Relaxed structures: Ga6AsSb5

In Ga6AsSb5, every Sb atom was replaced by P or Bi. Each began in the structure of Ga6AsSb5, and the atoms and the lattice relaxed within its symmetry.

Ga6AsSb5 (R3), relaxed in PBEsol (VASP):
{"group": "R3", "cell": {"a": 7.366, "c": 21.041}, "sites": [["As", "3a", 0, 0, 0.7912], ["Ga", "3a", 0, 0, 0.0033], ["Ga", "3a", 0, 0, 0.3299], ["Ga", "3a", 0, 0, 0.6721], ["Ga", "9b", 0.0192, 0.348, 0.4985], ["Sb", "3a", 0, 0, 0.1281], ["Sb", "3a", 0, 0, 0.4556], ["Sb", "9b", 0.0053, 0.334, 0.6247]]}

Ga6AsP5 (R3), relaxed in r2SCAN (VASP):
{"group": "R3", "cell": {"a": 6.694, "c": 19.127}, "sites": [["As", "3a", 0, 0, 0.2084], ["Ga", "3a", 0, 0, 0.001], ["Ga", "3a", 0, 0, 0.3356], ["Ga", "3a", 0, 0, 0.6653], ["Ga", "9b", 0.0093, 0.335, 0.499], ["P", "3a", 0, 0, 0.5411], ["P", "3a", 0, 0, 0.8763], ["P", "9b", 0.0022, 0.3352, 0.3752]]}

Ga6AsP5 (R3), relaxed in PBEsol (VASP):
{"group": "R3", "cell": {"a": 6.679, "c": 19.074}, "sites": [["As", "3a", 0, 0, 0.7917], ["Ga", "3a", 0, 0, 0.3348], ["Ga", "3a", 0, 0, 0.6642], ["Ga", "3a", 0, 0, 0.9989], ["Ga", "9b", 0.0018, 0.3431, 0.8344], ["P", "3a", 0, 0, 0.1235], ["P", "3a", 0, 0, 0.459], ["P", "9b", 0.0002, 0.3313, 0.2915]]}

Ga6AsBi5 (R3), relaxed in PBEsol (VASP):
{"group": "R3", "cell": {"a": 7.585, "c": 21.611}, "sites": [["As", "3a", 0, 0, 0.209], ["Bi", "3a", 0, 0, 0.5467], ["Bi", "3a", 0, 0, 0.8682], ["Bi", "9b", 0.0017, 0.3433, 0.7087], ["Ga", "3a", 0, 0, 0.3256], ["Ga", "3a", 0, 0, 0.6735], ["Ga", "3a", 0, 0, 0.9934], ["Ga", "9b", 0.0089, 0.3132, 0.1692]]}

Ga6AsBi5 (R3), held on the lattice of Ga6AsSb5, relaxed in r2SCAN (VASP):
{"group": "R3", "cell": {"a": 7.389, "c": 21.124}, "sites": [["As", "3a", 0, 0, 0.7908], ["Bi", "3a", 0, 0, 0.133], ["Bi", "3a", 0, 0, 0.452], ["Bi", "9b", 0.0116, 0.3348, 0.6244], ["Ga", "3a", 0, 0, 0.0079], ["Ga", "3a", 0, 0, 0.3252], ["Ga", "3a", 0, 0, 0.675], ["Ga", "9b", 0.0302, 0.3526, 0.4976]]}

Ga6AsBi5 (R3), held on the lattice of Ga6AsSb5, relaxed in PBEsol (VASP):
{"group": "R3", "cell": {"a": 7.366, "c": 21.045}, "sites": [["As", "3a", 0, 0, 0.7905], ["Bi", "3a", 0, 0, 0.1368], ["Bi", "3a", 0, 0, 0.4493], ["Bi", "9b", 0.0159, 0.3369, 0.6244], ["Ga", "3a", 0, 0, 0.0113], ["Ga", "3a", 0, 0, 0.3216], ["Ga", "3a", 0, 0, 0.6749], ["Ga", "9b", 0.0328, 0.351, 0.4974]]}
